Trigonal Ge3Sn4C5 from first principles

This crystal was built from Ge3Si4C5 (P3m1; itself made from C by substitution) by replacing Si by Sn.

We optimised the atoms and lattice with plane-wave r2SCAN in VASP, keeping the symmetry. For comparison we relaxed it with PBEsol (VASP) and the machine-learned potential PET-OMat-S.

Computing times, on virtual CPUs of a shared Intel Xeon server
Method | k-points | One run
r2SCAN (VASP) | 11×11×2 | 3.1 min on 16 CPUs
PBEsol (VASP) | 11×11×2 | 2.3 min on 6 CPUs
OFR2 (VASP) | 11×11×2 | 6.6 min on 8 CPUs
HSE06 (VASP) | 10×10×2 | 73 min on 16 CPUs
PET-OMat-S | n/a | under 1 s on 1 CPU
One run is the wall time to compute the 12-atom cell from scratch, at fixed geometry with those k-points, plus any analysis of its bands, orbitals and charges, which differs between methods. HSE06 (VASP) takes its exact exchange from every second k-point along each axis.

A machine-learned potential finds that this structure, once disturbed, distorts and gains at least 243 meV per atom. The formation energy's elemental references include diamond-cubic C. The density of states is a broadened average over interpolated bands, and can be 20% or more from the value at the Fermi level itself.

data_Ge3Sn4C5
_symmetry_space_group_name_H-M 'P3m1'
_symmetry_Int_Tables_number 156
_cell_length_a 3.172
_cell_length_b 3.172
_cell_length_c 22.574
_cell_angle_alpha 90
_cell_angle_beta 90
_cell_angle_gamma 120
loop_
_atom_site_label
_atom_site_fract_x
_atom_site_fract_y
_atom_site_fract_z
C1 0 0 0.068
C2 0.6667 0.3333 0.2423
C3 0.6667 0.3333 0.3083
C4 0 0 0.4505
C5 0.3333 0.6667 0.4726
Sn1 0 0 0.3538
Sn2 0.3333 0.6667 0.5747
Sn3 0.6667 0.3333 0.8171
Sn4 0 0 0.9672
Ge1 0.3333 0.6667 0.0962
Ge2 0.3333 0.6667 0.2065
Ge3 0.6667 0.3333 0.6928

Property | Method and value
Formation energy (eV/atom) | r2SCAN gives 0.864, PBEsol gives 0.799, PET-OMat-S gives 0.807
Volume per atom (Å³) | r2SCAN gives 16.39, PBEsol gives 15.93, PET-OMat-S gives 16.91
Density of states within 0.4 eV of E_F (states/eV per atom) | r2SCAN gives 0.23, PBEsol gives 0.25

It has no band gap in r2SCAN. It has none in HSE06 either.

At 0 K, PET-OMat-S finds a vibration that is very soft or unstable. In r2SCAN it is unstable against its elements.